Relaxed structures: Y5Bi4S

Films of Y5Bi4S with (001) faces were cut to different thicknesses. Each has the bulk's composition, and bare surfaces. Indices refer to the conventional cell of the ordered crystal (I4/m). The in-plane lattice was held at the bulk's, and all atoms relaxed.

The (001) surface of Y5Bi4S (I4/m), 6.1 Å film, relaxed in r2SCAN:
20
Lattice="9.7462 0 0 0 9.7462 0 0 0 16.0676" pbc="T T F"
Bi 5.845 1.911 6.155
Bi 1.911 3.901 6.155
Bi 7.835 5.845 6.155
Bi 3.901 7.835 6.155
Y 4.873 4.873 6.601
S 0 0 6.746
Y 2.809 0.953 6.765
Y 8.794 2.809 6.765
Y 0.953 6.938 6.765
Y 6.938 8.794 6.765
Y 5.826 2.064 9.303
Y 2.064 3.92 9.303
S 4.873 4.873 9.321
Y 7.682 5.826 9.303
Y 3.92 7.682 9.303
Y 0 0 9.466
Bi 2.962 0.972 9.912
Bi 8.774 2.962 9.912
Bi 0.972 6.784 9.912
Bi 6.784 8.774 9.912

The (001) surface of Y5Bi4S (I4/m), 6.1 Å film, relaxed in PBEsol:
20
Lattice="9.6141 0 0 0 9.6141 0 0 0 16.0676" pbc="T T F"
Bi 5.749 1.875 6.156
Bi 1.875 3.865 6.156
Bi 7.739 5.749 6.156
Bi 3.865 7.739 6.156
Y 4.807 4.807 6.616
S 0 0 6.75
Y 2.745 0.944 6.789
Y 8.671 2.745 6.789
Y 0.944 6.869 6.789
Y 6.869 8.671 6.789
Y 5.751 2.062 9.278
Y 2.062 3.863 9.278
S 4.807 4.807 9.317
Y 7.552 5.751 9.278
Y 3.863 7.552 9.278
Y 0 0 9.451
Bi 2.932 0.942 9.912
Bi 8.672 2.932 9.912
Bi 0.942 6.682 9.912
Bi 6.682 8.672 9.912

The (001) surface of Y5Bi4S (I4/m), 9.2 Å film, relaxed in r2SCAN:
30
Lattice="9.7462 0 0 0 9.7462 0 0 0 19.1352" pbc="T T F"
Bi 5.822 1.935 6.254
Bi 1.935 3.924 6.254
Bi 7.811 5.822 6.254
Bi 3.924 7.811 6.254
Y 2.802 0.956 6.585
Y 8.791 2.802 6.585
Y 0.956 6.945 6.585
Y 6.945 8.791 6.585
S 0 0 6.67
Y 4.873 4.873 6.784
Y 0 0 9.568
Bi 2.962 0.929 9.568
Y 5.841 2.082 9.568
Bi 8.817 2.962 9.568
Y 2.082 3.905 9.568
S 4.873 4.873 9.568
Y 7.664 5.841 9.568
Bi 0.929 6.784 9.568
Y 3.905 7.664 9.568
Bi 6.784 8.817 9.568
Y 4.873 4.873 12.351
S 0 0 12.465
Y 2.802 0.956 12.55
Y 8.791 2.802 12.55
Y 0.956 6.945 12.55
Y 6.945 8.791 12.55
Bi 5.822 1.935 12.881
Bi 1.935 3.924 12.881
Bi 7.811 5.822 12.881
Bi 3.924 7.811 12.881

The (001) surface of Y5Bi4S (I4/m), 9.2 Å film, relaxed in PBEsol:
30
Lattice="9.6141 0 0 0 9.6141 0 0 0 19.1352" pbc="T T F"
Bi 5.722 1.898 6.293
Bi 1.898 3.892 6.293
Bi 7.716 5.722 6.293
Bi 3.892 7.716 6.293
Y 2.728 0.948 6.615
Y 8.666 2.728 6.615
Y 0.948 6.886 6.615
Y 6.886 8.666 6.615
S 0 0 6.689
Y 4.807 4.807 6.829
Y 0 0 9.568
Bi 2.936 0.899 9.568
Y 5.767 2.081 9.568
Bi 8.715 2.936 9.568
Y 2.081 3.847 9.568
S 4.807 4.807 9.568
Y 7.533 5.767 9.568
Bi 0.899 6.678 9.568
Y 3.847 7.533 9.568
Bi 6.678 8.715 9.568
Y 4.807 4.807 12.307
S 0 0 12.447
Y 2.728 0.948 12.52
Y 8.666 2.728 12.52
Y 0.948 6.886 12.52
Y 6.886 8.666 12.52
Bi 5.722 1.898 12.842
Bi 1.898 3.892 12.842
Bi 7.716 5.722 12.842
Bi 3.892 7.716 12.842

The (001) surface of Y5Bi4S (I4/m), 12.3 Å film, relaxed in r2SCAN:
40
Lattice="9.7462 0 0 0 9.7462 0 0 0 22.2028" pbc="T T F"
Bi 5.827 1.93 6.193
Bi 1.93 3.92 6.193
Bi 7.816 5.827 6.193
Bi 3.92 7.816 6.193
Y 2.794 0.95 6.647
Y 8.796 2.794 6.647
Y 0.95 6.952 6.647
Y 6.952 8.796 6.647
S 0 0 6.733
Y 4.873 4.873 6.728
Y 5.833 2.086 9.446
Y 2.086 3.914 9.446
Y 7.66 5.833 9.446
Y 3.914 7.66 9.446
S 4.873 4.873 9.516
Y 0 0 9.604
Bi 2.951 0.928 9.648
Bi 8.818 2.951 9.648
Bi 0.928 6.795 9.648
Bi 6.795 8.818 9.648
Bi 5.801 1.922 12.554
Bi 1.922 3.945 12.554
Y 4.873 4.873 12.599
Bi 7.824 5.801 12.554
Bi 3.945 7.824 12.554
S 0 0 12.687
Y 2.787 0.96 12.756
Y 8.787 2.787 12.756
Y 0.96 6.959 12.756
Y 6.959 8.787 12.756
Y 0 0 15.475
S 4.873 4.873 15.47
Y 5.823 2.079 15.556
Y 2.079 3.923 15.556
Y 7.667 5.823 15.556
Y 3.923 7.667 15.556
Bi 2.943 0.953 16.009
Bi 8.793 2.943 16.009
Bi 0.953 6.803 16.009
Bi 6.803 8.793 16.009

The (001) surface of Y5Bi4S (I4/m), 12.3 Å film, relaxed in PBEsol:
40
Lattice="9.6141 0 0 0 9.6141 0 0 0 22.2028" pbc="T T F"
Bi 5.73 1.894 6.236
Bi 1.894 3.884 6.236
Bi 7.72 5.73 6.236
Bi 3.884 7.72 6.236
Y 2.724 0.94 6.709
Y 8.674 2.724 6.709
Y 0.94 6.89 6.709
Y 6.89 8.674 6.709
S 0 0 6.794
Y 4.807 4.807 6.791
Y 5.757 2.087 9.452
Y 2.087 3.857 9.452
S 4.807 4.807 9.547
Y 7.527 5.757 9.452
Y 3.857 7.527 9.452
Y 0 0 9.659
Bi 2.926 0.9 9.683
Bi 8.714 2.926 9.683
Bi 0.9 6.688 9.683
Bi 6.688 8.714 9.683
Bi 5.707 1.881 12.52
Bi 1.881 3.907 12.52
Y 4.807 4.807 12.543
Bi 7.733 5.707 12.52
Bi 3.907 7.733 12.52
S 0 0 12.655
Y 2.72 0.95 12.751
Y 8.664 2.72 12.751
Y 0.95 6.894 12.751
Y 6.894 8.664 12.751
Y 0 0 15.412
S 4.807 4.807 15.409
Y 5.747 2.083 15.493
Y 2.083 3.867 15.493
Y 7.531 5.747 15.493
Y 3.867 7.531 15.493
Bi 2.913 0.923 15.966
Bi 8.691 2.913 15.966
Bi 0.923 6.701 15.966
Bi 6.701 8.691 15.966
